Relaxed structures: HfS3

The amount of Te in HfS3 was varied, by putting it in place of one Hf atom in cells of 32 and 16 atoms. In each cell the atoms and the lattice relaxed.

Te substituting for Hf in HfS3 (P21/m), 12.5% Te, relaxed in HSE06+D3 (VASP) (doubtful: the cells may differ in a second way, such as a distortion that only some of them made, so their differences needn't come from the stated change):
32
Lattice="5.1027 7.2599 0.0707 5.1027 -7.2599 0.0707 -4.026 0 -9.1754" pbc="T T T"
S -2.258 0.558 -7.706
S 2.844 -2.373 -7.635
S 0.818 -2.63 -7.48
S 5.921 0.815 -7.409
S 0.805 0.938 -7.443
S 2.862 1.007 -7.407
S 2.862 4.438 -7.407
S 0.805 4.507 -7.443
Te 1.576 -4.537 -5.872
Hf 1.846 -0.851 -5.933
Hf 1.785 2.722 -5.866
Hf 1.846 6.296 -5.933
S -0.719 -0.908 -5.021
S 4.384 -0.907 -4.95
S 4.451 -4.537 -4.909
S 4.304 2.722 -4.879
S 1.802 -2.709 -4.086
S 1.848 0.902 -4.032
S 6.905 0.894 -4.015
S 1.848 4.543 -4.032
Hf -0.7 0.935 -3.209
Hf 4.403 -2.75 -3.138
Hf 4.353 0.871 -3.08
Hf 4.353 4.574 -3.08
S 3.333 -4.537 -1.619
S 3.321 -0.954 -1.598
S 0.274 -0.894 -1.638
S 5.377 -0.921 -1.567
S 3.329 2.722 -1.577
S 5.382 2.722 -1.58
S 5.385 -4.537 -1.54
S 8.424 -0.86 -1.527

Te substituting for Hf in HfS3 (P21/m), 12.5% Te, relaxed in rVV10 (our DFT code) (doubtful: the cells may differ in a second way, such as a distortion that only some of them made, so their differences needn't come from the stated change):
32
Lattice="5.1784 7.3863 0.0509 5.1784 -7.3863 0.0509 -4.0511 0 -9.0528" pbc="T T T"
S -2.253 0.573 -7.696
S 2.925 -2.42 -7.645
S 0.834 -2.651 -7.511
S 6.013 0.805 -7.46
S 0.811 0.958 -7.442
S 2.926 1.026 -7.42
S 2.926 4.514 -7.42
S 0.811 4.582 -7.442
Te 1.643 -4.616 -5.868
Hf 1.892 -0.863 -5.913
Hf 1.892 6.403 -5.913
Hf 1.827 2.77 -5.841
S -0.716 -0.926 -4.972
S 4.531 -4.616 -4.872
S 4.463 -0.921 -4.921
S 4.354 2.77 -4.837
S 1.848 -2.741 -4.024
S 1.882 0.913 -3.977
S 7.026 0.894 -3.973
S 1.882 4.627 -3.977
Hf 4.481 -2.795 -3.072
Hf -0.697 0.948 -3.123
Hf 4.426 0.894 -3.019
Hf 4.426 4.645 -3.019
S 3.4 -4.616 -1.51
S 5.509 -4.616 -1.461
S 3.382 -0.965 -1.498
S 0.315 -0.917 -1.542
S 5.494 -0.929 -1.491
S 3.395 2.77 -1.455
S 5.504 2.77 -1.506
S 8.561 -0.881 -1.447

Te substituting for Hf in HfS3 (P21/m), 12.5% Te, relaxed in r2SCAN+D3(BJ) (our DFT code) (doubtful: the cells may differ in a second way, such as a distortion that only some of them made, so their differences needn't come from the stated change):
32
Lattice="5.1246 7.2884 0.035 5.1246 -7.2884 0.035 -3.982 0 -8.9722" pbc="T T T"
S 2.887 -2.401 -7.565
S -2.237 0.579 -7.6
S 0.833 -2.63 -7.425
S 5.958 0.808 -7.39
S 0.816 0.941 -7.376
S 2.894 1.007 -7.357
S 0.816 4.525 -7.376
S 2.894 4.459 -7.357
Hf 1.879 -0.855 -5.862
Hf 1.879 6.321 -5.862
Te 1.622 -4.555 -5.806
Hf 1.817 2.733 -5.798
S 4.497 -4.555 -4.854
S -0.696 -0.913 -4.933
S 4.428 -0.909 -4.898
S 4.335 2.733 -4.823
S 1.842 -2.716 -4.003
S 1.881 0.903 -3.955
S 6.967 0.894 -3.968
S 1.881 4.563 -3.955
Hf 4.455 -2.759 -3.075
Hf -0.669 0.937 -3.11
Hf 4.401 0.881 -3.021
Hf 4.401 4.585 -3.021
S 3.394 -4.555 -1.53
S 5.468 -4.555 -1.483
S 3.377 -0.954 -1.516
S 0.329 -0.904 -1.547
S 5.454 -0.918 -1.512
S 8.502 -0.868 -1.481
S 3.386 2.733 -1.483
S 5.46 2.733 -1.523

Te substituting for Hf in HfS3 (P21/m), 25% Te, relaxed in HSE06+D3 (VASP) (doubtful: the cells may differ in a second way, such as a distortion that only some of them made, so their differences needn't come from the stated change):
16
Lattice="-5.1481 -3.6525 -0.0279 5.1481 -3.6525 0.0279 -1.1601 -3.6525 9.0821" pbc="T T T"
S -0.307 -6.519 1.569
S 1.754 -6.486 1.594
S -0.307 -2.612 1.569
S 1.754 -2.645 1.594
Hf -4.437 -4.566 3.114
Te 0.843 -4.566 3.213
S -1.974 -4.566 4.14
S 3.359 -4.566 4.18
S -4.456 -6.416 4.989
S 0.692 -6.368 5.017
Hf -1.899 -6.368 5.923
Hf 3.249 -6.416 5.951
S -2.882 -8.218 7.448
S -0.83 -8.218 7.425
S -2.947 -4.566 7.476
S -0.893 -4.566 7.455

Te substituting for Hf in HfS3 (P21/m), 25% Te, relaxed in rVV10 (our DFT code) (doubtful: the cells may differ in a second way, such as a distortion that only some of them made, so their differences needn't come from the stated change):
16
Lattice="-5.2281 -3.7194 -0.039 5.2281 -3.7194 0.039 -1.1589 -3.7194 8.9847" pbc="T T T"
S -3.437 -2.923 1.406
S 1.791 -2.656 1.445
S -0.332 -6.634 1.485
S -0.332 -2.664 1.485
Hf -4.488 -4.649 3.041
Te 0.742 -4.649 3.128
S -1.989 -4.649 4.093
S 3.451 -4.649 4.137
S -4.5 -6.521 4.956
S 0.728 -6.497 4.995
Hf -1.894 -6.509 5.899
Hf 3.334 -6.509 5.938
S -0.87 -4.649 7.445
S -2.915 -8.369 7.461
S -0.807 -8.369 7.459
S -2.979 -4.649 7.465

Te substituting for Hf in HfS3 (P21/m), 25% Te, relaxed in r2SCAN+D3(BJ) (our DFT code) (doubtful: the cells may differ in a second way, such as a distortion that only some of them made, so their differences needn't come from the stated change):
16
Lattice="-5.1677 -3.6672 -0.0175 5.1677 -3.6672 0.0175 -1.1821 -3.6672 8.9211" pbc="T T T"
S -0.346 -6.532 1.494
S 1.739 -6.533 1.466
S -0.346 -2.636 1.494
S 1.739 -2.635 1.466
Hf -4.462 -4.584 3.044
Te 0.725 -4.584 3.116
S -1.977 -4.584 4.062
S 3.379 -4.584 4.084
S -4.467 -6.437 4.928
S 0.701 -6.398 4.945
Hf -1.889 -6.414 5.848
Hf 3.279 -6.421 5.866
S -2.888 -8.251 7.395
S -0.814 -8.251 7.382
S -2.952 -4.584 7.397
S -0.878 -4.584 7.382
